Crystal record: Li2HfBr2I4 (C2/m)

Li2HfBr2I4 was built from Tl2HfBr2I4 (C2/m) by replacing Tl by Li.

Method
The geometry is from HSE06 (our DFT code, 420 eV cutoff) under symmetry constraints. Values from r2SCAN (our DFT code) and the machine-learned potential PET-OMat-S follow a separate relaxation.

Computing times, on virtual CPUs of a shared AMD EPYC server
Method | k-points | One run
HSE06 (our DFT code) | 3×3×3 | 81 s on 2 CPUs
r2SCAN (our DFT code) | 4×4×4 | 86 s on 1 CPU
LAK (VASP) | 4×4×4 | not given
TM (VASP) | 4×4×4 | not given
PET-OMat-S | n/a | 1.2 s on 1 CPU
One run is the wall time to compute the 9-atom cell from scratch, at fixed geometry with those k-points, plus any analysis of its bands, orbitals and charges, which differs between methods. Semilocal runs correct the energies, forces and stresses of HSE06 (our DFT code) for a coarse k-mesh, and a single run's time leaves them out.

An atom moved by 1.4 Å as the cell relaxed, so its bonds may not be those that it was built with. The cell's proportions changed by 38% as it relaxed. A machine-learned potential finds that this structure, once disturbed, distorts and gains at least 50 meV per atom. Spin-orbit coupling is left out of the properties listed below, though the crystal holds I. The formation energy's elemental references include the Br2 molecule and the I2 molecule.

Structure
The crystal is monoclinic (C2/m). Its primitive cell in POSCAR format:
Li2HfBr2I4
1.0
4.293 -7.4027 0.8093
8.5464 -0.4334 0.8093
-4.1126 2.51 5.1513
Br I Hf Li
2 4 1 2
Direct
0.1829 0.1829 0.4308
0.8171 0.8171 0.5692
0.336 0.8424 0.8725
0.664 0.1576 0.1275
0.1576 0.664 0.1275
0.8424 0.336 0.8725
0 0 0
0.1986 0.1986 0.808
0.8014 0.8014 0.192

Li has 1 Br at 2.52 and 4 I at 2.81 to 3.31 Å; Hf has 2 Br at 2.60 and 4 I at 2.85 Å.

Properties
Property | HSE06 | r2SCAN | PET-OMat-S
Band gap (eV) | 3.22 | 2.53 | n/a
Formation energy (eV/atom) | −1.368 | −1.453 | −1.295
Volume per atom (Å³) | 38.68 | 37.42 | 39.09
Highest TO phonon at Γ (cm⁻¹) | 297 | 279 | 285

In HSE06 the gap is direct. TM in the program VASP disagrees on the volume per atom, giving 34.58 Å³.

Stability
At 0 K, HSE06 finds a vibration that is very soft or unstable.